Relaxed structures: Na2LiAg3C6

A uniaxial stress strained Na2LiAg3C6 along [11-20]. Positive strain is tensile. Indices refer to the conventional cell of the ordered crystal (R32). The atoms and the rest of the lattice relaxed, so that the only stress is the imposed one.

Na2LiAg3C6 (R32), relaxed in r2SCAN (our DFT code):
{"group": "R32", "cell": {"a": 7.188, "c": 15.87}, "sites": [["Ag", "9e", 0, 0.3652, 0.5], ["C", "18f", 0.0096, 0.311, 0.9611], ["Li", "3a", 0, 0, 0], ["Na", "6c", 0, 0, 0.3448]]}

Na2LiAg3C6 (R32), relaxed in PBEsol+D3 (SIESTA):
{"group": "R32", "cell": {"a": 6.998, "c": 15.843}, "sites": [["Ag", "9e", 0, 0.3804, 0.5], ["C", "18f", 0.0168, 0.3134, 0.9602], ["Li", "3a", 0, 0, 0], ["Na", "6c", 0, 0, 0.3551]]}

Na2LiAg3C6 (R32), +0.75% uniaxial strain along [11-20], relaxed in r2SCAN (our DFT code):
{"group": "C2", "cell": {"a": 11.358, "b": 7.242, "c": 6.708, "beta": 120.72}, "sites": [["Ag", "2b", 0, 0.8645, 0.5], ["Ag", "4c", 0.1825, 0.3169, 0.865], ["C", "4c", 0.0437, 0.3055, 0.9706], ["C", "4c", 0.1167, 0.8536, 0.3501], ["C", "4c", 0.1897, 0.8394, 0.2627], ["Li", "2a", 0, 0.001, 0], ["Na", "4c", 0.1552, 0.5018, 0.3441]]}

Na2LiAg3C6 (R32), +0.75% uniaxial strain along [11-20], relaxed in PBEsol (our DFT code):
{"group": "C2", "cell": {"a": 11.279, "b": 7.243, "c": 6.677, "beta": 120.34}, "sites": [["Ag", "2b", 0, 0.8657, 0.5], ["Ag", "4c", 0.1832, 0.3164, 0.8663], ["C", "4c", 0.0445, 0.3048, 0.9707], ["C", "4c", 0.1159, 0.8544, 0.35], ["C", "4c", 0.1897, 0.8394, 0.2611], ["Li", "2a", 0, 0.001, 0], ["Na", "4c", 0.1554, 0.5017, 0.344]]}

Na2LiAg3C6 (R32), +0.75% uniaxial strain along [11-20], relaxed in PBEsol+D3 (SIESTA):
{"group": "C2", "cell": {"a": 11.305, "b": 7.05, "c": 6.629, "beta": 121.92}, "sites": [["Ag", "2b", 0, 0.8798, 0.5], ["Ag", "4c", 0.1903, 0.3092, 0.8806], ["C", "4c", 0.0482, 0.3043, 0.9772], ["C", "4c", 0.1171, 0.8596, 0.3534], ["C", "4c", 0.1881, 0.8344, 0.2568], ["Li", "2a", 0, 0.0013, 0], ["Na", "4c", 0.1446, 0.5019, 0.355]]}

Na2LiAg3C6 (R32), +1.5% uniaxial strain along [11-20], relaxed in r2SCAN (our DFT code):
{"group": "C2", "cell": {"a": 11.352, "b": 7.296, "c": 6.693, "beta": 120.97}, "sites": [["Ag", "2b", 0, 0.8638, 0.5], ["Ag", "4c", 0.1823, 0.3166, 0.8647], ["C", "4c", 0.0436, 0.3049, 0.9705], ["C", "4c", 0.1168, 0.8531, 0.3503], ["C", "4c", 0.1899, 0.8391, 0.263], ["Li", "2a", 0, 0.002, 0], ["Na", "4c", 0.1552, 0.5035, 0.3435]]}

Na2LiAg3C6 (R32), +1.5% uniaxial strain along [11-20], relaxed in PBEsol (our DFT code):
{"group": "C2", "cell": {"a": 11.272, "b": 7.297, "c": 6.662, "beta": 120.58}, "sites": [["Ag", "2b", 0, 0.8649, 0.5], ["Ag", "4c", 0.1831, 0.3161, 0.8662], ["C", "4c", 0.0444, 0.3042, 0.9707], ["C", "4c", 0.116, 0.8538, 0.3501], ["C", "4c", 0.1898, 0.839, 0.2613], ["Li", "2a", 0, 0.002, 0], ["Na", "4c", 0.1555, 0.5034, 0.3434]]}

Na2LiAg3C6 (R32), +1.5% uniaxial strain along [11-20], relaxed in PBEsol+D3 (SIESTA):
{"group": "C2", "cell": {"a": 11.3, "b": 7.103, "c": 6.608, "beta": 122.2}, "sites": [["Ag", "2b", 0, 0.8797, 0.5], ["Ag", "4c", 0.1902, 0.3083, 0.8804], ["C", "4c", 0.0482, 0.3034, 0.9772], ["C", "4c", 0.1174, 0.8593, 0.354], ["C", "4c", 0.1883, 0.8339, 0.2572], ["Li", "2a", 0, 0.0023, 0], ["Na", "4c", 0.1437, 0.5041, 0.3547]]}

Na2LiAg3C6 (R32), +2.25% uniaxial strain along [11-20], relaxed in r2SCAN (our DFT code):
{"group": "C2", "cell": {"a": 11.346, "b": 7.35, "c": 6.679, "beta": 121.21}, "sites": [["Ag", "2b", 0, 0.8631, 0.5], ["Ag", "4c", 0.1822, 0.3162, 0.8644], ["C", "4c", 0.0436, 0.3043, 0.9704], ["C", "4c", 0.117, 0.8526, 0.3505], ["C", "4c", 0.1901, 0.8389, 0.2633], ["Li", "2a", 0, 0.0029, 0], ["Na", "4c", 0.1552, 0.505, 0.3428]]}

Na2LiAg3C6 (R32), +2.25% uniaxial strain along [11-20], relaxed in PBEsol (our DFT code):
{"group": "C2", "cell": {"a": 11.267, "b": 7.351, "c": 6.646, "beta": 120.83}, "sites": [["Ag", "2b", 0, 0.8642, 0.5], ["Ag", "4c", 0.183, 0.3157, 0.8661], ["C", "4c", 0.0444, 0.3036, 0.9706], ["C", "4c", 0.1161, 0.8533, 0.3503], ["C", "4c", 0.1899, 0.8388, 0.2615], ["Li", "2a", 0, 0.003, 0], ["Na", "4c", 0.1555, 0.505, 0.3428]]}

Na2LiAg3C6 (R32), +2.25% uniaxial strain along [11-20], relaxed in PBEsol+D3 (SIESTA):
{"group": "C2", "cell": {"a": 11.304, "b": 7.155, "c": 6.587, "beta": 122.43}, "sites": [["Ag", "2b", 0, 0.8789, 0.5], ["Ag", "4c", 0.1898, 0.3078, 0.8797], ["C", "4c", 0.0481, 0.3026, 0.9769], ["C", "4c", 0.1176, 0.8588, 0.3542], ["C", "4c", 0.1885, 0.8337, 0.2575], ["Li", "2a", 0, 0.0033, 0], ["Na", "4c", 0.1441, 0.5059, 0.3539]]}

Na2LiAg3C6 (R32), +2.25% uniaxial strain along [11-20], other dimensions held, relaxed in r2SCAN (our DFT code):
{"group": "C2", "cell": {"a": 11.365, "b": 7.35, "c": 6.724, "beta": 120.47}, "sites": [["Ag", "2b", 0, 0.8626, 0.5], ["Ag", "4c", 0.1816, 0.3174, 0.8633], ["C", "4c", 0.0433, 0.3052, 0.9699], ["C", "4c", 0.1166, 0.8527, 0.35], ["C", "4c", 0.1901, 0.8396, 0.2634], ["Li", "2a", 0, 0.0017, 0], ["Na", "4c", 0.1568, 0.5029, 0.3421]]}

Na2LiAg3C6 (R32), +2.25% uniaxial strain along [11-20], other dimensions held, relaxed in PBEsol (our DFT code):
{"group": "C2", "cell": {"a": 11.287, "b": 7.351, "c": 6.691, "beta": 120.08}, "sites": [["Ag", "2b", 0, 0.8637, 0.5], ["Ag", "4c", 0.1824, 0.3169, 0.8648], ["C", "4c", 0.0442, 0.3045, 0.97], ["C", "4c", 0.1158, 0.8534, 0.3499], ["C", "4c", 0.19, 0.8396, 0.2616], ["Li", "2a", 0, 0.0017, 0], ["Na", "4c", 0.1571, 0.5029, 0.3419]]}

Na2LiAg3C6 (R32), +2.25% uniaxial strain along [11-20], other dimensions held, relaxed in PBEsol+D3 (SIESTA):
{"group": "C2", "cell": {"a": 11.309, "b": 7.155, "c": 6.65, "beta": 121.65}, "sites": [["Ag", "2b", 0, 0.8777, 0.5], ["Ag", "4c", 0.1893, 0.3098, 0.8785], ["C", "4c", 0.0478, 0.3037, 0.9761], ["C", "4c", 0.1167, 0.8587, 0.3529], ["C", "4c", 0.1884, 0.835, 0.2574], ["Li", "2a", 0, 0.0019, 0], ["Na", "4c", 0.1465, 0.5031, 0.3526]]}
